Relaxed structures: TaW3S7Te

One point defect at a time was put into TaW3S7Te: S vacancy (site 7 of 7); S interstitial. The perfect cell has 36 atoms. Its lattice was held, and the atoms relaxed.

A neutral S vacancy (site 7 of 7) in TaW3S7Te (P3m1), 36-atom cell, relaxed in r2SCAN+D3(BJ):
{"group": "P31m", "cell": {"a": 5.624, "c": 25.145}, "sites": [["S", "1a", 0, 0, 0.0713], ["S", "1a", 0, 0, 0.1934], ["S", "1a", 0, 0, 0.5769], ["S", "2b", "1/3", "2/3", 0.0713], ["S", "2b", "1/3", "2/3", 0.1934], ["S", "2b", "1/3", "2/3", 0.5541], ["S", "2b", "1/3", "2/3", 0.6848], ["S", "3c", 0, 0.3328, 0.4371], ["S", "3c", 0, 0.333, 0.8041], ["S", "3c", 0, 0.3335, 0.3151], ["Ta", "3c", 0, 0.3706, 0.6192], ["Te", "3c", 0, 0.3334, 0.9411], ["W", "1a", 0, 0, 0.376], ["W", "1a", 0, 0, 0.8641], ["W", "2b", "1/3", "2/3", 0.3761], ["W", "2b", "1/3", "2/3", 0.864], ["W", "3c", 0, 0.3333, 0.1324]]}

A neutral S vacancy (site 7 of 7) in TaW3S7Te (P3m1), 36-atom cell, relaxed in rVV10:
{"group": "P31m", "cell": {"a": 5.707, "c": 25.303}, "sites": [["S", "1a", 0, 0, 0.4219], ["S", "1a", 0, 0, 0.8057], ["S", "1a", 0, 0, 0.9289], ["S", "2b", "1/3", "2/3", 0.3146], ["S", "2b", "1/3", "2/3", 0.4466], ["S", "2b", "1/3", "2/3", 0.8057], ["S", "2b", "1/3", "2/3", 0.9289], ["S", "3c", 0, 0.6665, 0.6855], ["S", "3c", 0, 0.667, 0.1969], ["S", "3c", 0, 0.6672, 0.5624], ["Ta", "3c", 0, 0.6274, 0.3808], ["Te", "3c", 0, 0.6666, 0.0584], ["W", "1a", 0, 0, 0.1364], ["W", "1a", 0, 0, 0.6241], ["W", "2b", "1/3", "2/3", 0.1365], ["W", "2b", "1/3", "2/3", 0.624], ["W", "3c", 0, "2/3", 0.8673]]}

A neutral S interstitial in TaW3S7Te (P3m1), 36-atom cell, relaxed in r2SCAN+D3(BJ) (doubtful: the cells may differ in a second way, such as a distortion that only some of them made, so their differences needn't come from the stated change):
{"group": "P31m", "cell": {"a": 5.624, "c": 25.145}, "sites": [["S", "1a", 0, 0, 0.0967], ["S", "1a", 0, 0, 0.2133], ["S", "1a", 0, 0, 0.7808], ["S", "1a", 0, 0, 0.8972], ["S", "2b", "1/3", "2/3", 0.0915], ["S", "2b", "1/3", "2/3", 0.2149], ["S", "2b", "1/3", "2/3", 0.7815], ["S", "3c", 0, 0.3332, 0.3239], ["S", "3c", 0, 0.3334, 0.4449], ["S", "3c", 0, 0.6666, 0.6729], ["S", "3c", 0, 0.6667, 0.5487], ["Ta", "1a", 0, 0, 0.6107], ["Ta", "2b", "1/3", "2/3", 0.6107], ["Te", "1a", 0, 0, 0.9976], ["Te", "2b", "1/3", "2/3", 0.9197], ["W", "1a", 0, 0, 0.3846], ["W", "2b", "1/3", "2/3", 0.3846], ["W", "3c", 0, 0.3419, 0.1537], ["W", "3c", 0, 0.6633, 0.841]]}

A neutral S interstitial in TaW3S7Te (P3m1), 36-atom cell, relaxed in rVV10 (doubtful: the cells may differ in a second way, such as a distortion that only some of them made, so their differences needn't come from the stated change):
{"group": "P31m", "cell": {"a": 5.707, "c": 25.303}, "sites": [["S", "1a", 0, 0, 0.1035], ["S", "1a", 0, 0, 0.2201], ["S", "1a", 0, 0, 0.7859], ["S", "1a", 0, 0, 0.9028], ["S", "2b", "1/3", "2/3", 0.2196], ["S", "2b", "1/3", "2/3", 0.7841], ["S", "2b", "1/3", "2/3", 0.9087], ["S", "3c", 0, 0.3333, 0.452], ["S", "3c", 0, 0.3334, 0.3269], ["S", "3c", 0, 0.6666, 0.5545], ["S", "3c", 0, 0.6669, 0.6764], ["Ta", "1a", 0, 0, 0.3896], ["Ta", "2b", "1/3", "2/3", 0.3896], ["Te", "1a", 0, 0, 0.0024], ["Te", "2b", "1/3", "2/3", 0.0796], ["W", "1a", 0, 0, 0.6152], ["W", "2b", "1/3", "2/3", 0.6153], ["W", "3c", 0, 0.3382, 0.1595], ["W", "3c", 0, 0.6569, 0.8458]]}
